Relaxed structures: MgCd3Cu2O6

Biaxial strain was applied to MgCd3Cu2O6 in the (0001) plane. Positive strain is tensile. Indices refer to the conventional cell of the ordered crystal (P3m1). The atoms and the rest of the lattice relaxed, so that the only stress is the imposed one.

MgCd3Cu2O6 (P3m1), unstable to distortion according to a learned potential, relaxed in r2SCAN (VASP):
{"group": "P3m1", "cell": {"a": 3.563, "c": 14.822}, "sites": [["Cd", "1a", 0, 0, 0.3705], ["Cd", "1a", 0, 0, 0.9723], ["Cd", "1c", "2/3", "1/3", 0.1715], ["Cu", "1c", "2/3", "1/3", 0.5408], ["Cu", "1c", "2/3", "1/3", 0.8161], ["Mg", "1a", 0, 0, 0.6783], ["O", "1a", 0, 0, 0.2208], ["O", "1a", 0, 0, 0.5445], ["O", "1a", 0, 0, 0.8173], ["O", "1c", "2/3", "1/3", 0.0211], ["O", "1c", "2/3", "1/3", 0.4154], ["O", "1c", "2/3", "1/3", 0.6708]]}

MgCd3Cu2O6 (P3m1), -0.8% biaxial strain in the (0001) plane, relaxed in r2SCAN (VASP):
{"group": "P3m1", "cell": {"a": 3.534, "c": 14.952}, "sites": [["Cd", "1a", 0, 0, 0.3699], ["Cd", "1a", 0, 0, 0.9707], ["Cd", "1c", "2/3", "1/3", 0.1705], ["Cu", "1c", "2/3", "1/3", 0.5412], ["Cu", "1c", "2/3", "1/3", 0.8158], ["Mg", "1a", 0, 0, 0.6781], ["O", "1a", 0, 0, 0.2222], ["O", "1a", 0, 0, 0.5451], ["O", "1a", 0, 0, 0.8166], ["O", "1c", "2/3", "1/3", 0.0219], ["O", "1c", "2/3", "1/3", 0.417], ["O", "1c", "2/3", "1/3", 0.6704]]}

MgCd3Cu2O6 (P3m1), -0.8% biaxial strain in the (0001) plane, relaxed in PBEsol (VASP):
{"group": "P3m1", "cell": {"a": 3.514, "c": 14.979}, "sites": [["Cd", "1a", 0, 0, 0.3688], ["Cd", "1a", 0, 0, 0.9707], ["Cd", "1c", "2/3", "1/3", 0.1699], ["Cu", "1c", "2/3", "1/3", 0.541], ["Cu", "1c", "2/3", "1/3", 0.8165], ["Mg", "1a", 0, 0, 0.6783], ["O", "1a", 0, 0, 0.2223], ["O", "1a", 0, 0, 0.5446], ["O", "1a", 0, 0, 0.8173], ["O", "1c", "2/3", "1/3", 0.0224], ["O", "1c", "2/3", "1/3", 0.4169], ["O", "1c", "2/3", "1/3", 0.6706]]}

MgCd3Cu2O6 (P3m1), +0.8% biaxial strain in the (0001) plane, relaxed in r2SCAN (VASP):
{"group": "P3m1", "cell": {"a": 3.591, "c": 14.686}, "sites": [["Cd", "1a", 0, 0, 0.3709], ["Cd", "1a", 0, 0, 0.9742], ["Cd", "1c", "2/3", "1/3", 0.1727], ["Cu", "1c", "2/3", "1/3", 0.5402], ["Cu", "1c", "2/3", "1/3", 0.8166], ["Mg", "1a", 0, 0, 0.6786], ["O", "1a", 0, 0, 0.2193], ["O", "1a", 0, 0, 0.5438], ["O", "1a", 0, 0, 0.8181], ["O", "1c", "2/3", "1/3", 0.0202], ["O", "1c", "2/3", "1/3", 0.4134], ["O", "1c", "2/3", "1/3", 0.6713]]}

MgCd3Cu2O6 (P3m1), +0.8% biaxial strain in the (0001) plane, relaxed in PBEsol (VASP):
{"group": "P3m1", "cell": {"a": 3.57, "c": 14.718}, "sites": [["Cd", "1a", 0, 0, 0.3699], ["Cd", "1a", 0, 0, 0.9739], ["Cd", "1c", "2/3", "1/3", 0.1719], ["Cu", "1c", "2/3", "1/3", 0.5403], ["Cu", "1c", "2/3", "1/3", 0.8172], ["Mg", "1a", 0, 0, 0.6787], ["O", "1a", 0, 0, 0.2197], ["O", "1a", 0, 0, 0.5432], ["O", "1a", 0, 0, 0.8185], ["O", "1c", "2/3", "1/3", 0.0208], ["O", "1c", "2/3", "1/3", 0.4138], ["O", "1c", "2/3", "1/3", 0.6715]]}

MgCd3Cu2O6 (P3m1), +1.6% biaxial strain in the (0001) plane, relaxed in r2SCAN (VASP) (doubtful):
{"group": "P3m1", "cell": {"a": 3.62, "c": 14.542}, "sites": [["Cd", "1a", 0, 0, 0.3712], ["Cd", "1a", 0, 0, 0.9761], ["Cd", "1c", "2/3", "1/3", 0.1736], ["Cu", "1c", "2/3", "1/3", 0.54], ["Cu", "1c", "2/3", "1/3", 0.8173], ["Mg", "1a", 0, 0, 0.6791], ["O", "1a", 0, 0, 0.2172], ["O", "1a", 0, 0, 0.5433], ["O", "1a", 0, 0, 0.819], ["O", "1c", "2/3", "1/3", 0.0189], ["O", "1c", "2/3", "1/3", 0.4115], ["O", "1c", "2/3", "1/3", 0.6721]]}

MgCd3Cu2O6 (P3m1), +1.6% biaxial strain in the (0001) plane, relaxed in PBEsol (VASP):
{"group": "P3m1", "cell": {"a": 3.599, "c": 14.582}, "sites": [["Cd", "1a", 0, 0, 0.3703], ["Cd", "1a", 0, 0, 0.9757], ["Cd", "1c", "2/3", "1/3", 0.1729], ["Cu", "1c", "2/3", "1/3", 0.5399], ["Cu", "1c", "2/3", "1/3", 0.8177], ["Mg", "1a", 0, 0, 0.679], ["O", "1a", 0, 0, 0.2181], ["O", "1a", 0, 0, 0.5426], ["O", "1a", 0, 0, 0.8193], ["O", "1c", "2/3", "1/3", 0.0197], ["O", "1c", "2/3", "1/3", 0.4121], ["O", "1c", "2/3", "1/3", 0.6721]]}

MgCd3Cu2O6 (P3m1), +1.6% biaxial strain in the (0001) plane, other dimensions held, relaxed in r2SCAN (VASP):
{"group": "P3m1", "cell": {"a": 3.62, "c": 14.824}, "sites": [["Cd", "1a", 0, 0, 0.3719], ["Cd", "1a", 0, 0, 0.974], ["Cd", "1c", "2/3", "1/3", 0.173], ["Cu", "1c", "2/3", "1/3", 0.5403], ["Cu", "1c", "2/3", "1/3", 0.8154], ["Mg", "1a", 0, 0, 0.6781], ["O", "1a", 0, 0, 0.2199], ["O", "1a", 0, 0, 0.5441], ["O", "1a", 0, 0, 0.8175], ["O", "1c", "2/3", "1/3", 0.0202], ["O", "1c", "2/3", "1/3", 0.4141], ["O", "1c", "2/3", "1/3", 0.6707]]}

MgCd3Cu2O6 (P3m1), +1.6% biaxial strain in the (0001) plane, other dimensions held, relaxed in PBEsol (VASP):
{"group": "P3m1", "cell": {"a": 3.599, "c": 14.85}, "sites": [["Cd", "1a", 0, 0, 0.3709], ["Cd", "1a", 0, 0, 0.9739], ["Cd", "1c", "2/3", "1/3", 0.1723], ["Cu", "1c", "2/3", "1/3", 0.5403], ["Cu", "1c", "2/3", "1/3", 0.8158], ["Mg", "1a", 0, 0, 0.6782], ["O", "1a", 0, 0, 0.2203], ["O", "1a", 0, 0, 0.5435], ["O", "1a", 0, 0, 0.8181], ["O", "1c", "2/3", "1/3", 0.0207], ["O", "1c", "2/3", "1/3", 0.4144], ["O", "1c", "2/3", "1/3", 0.6709]]}
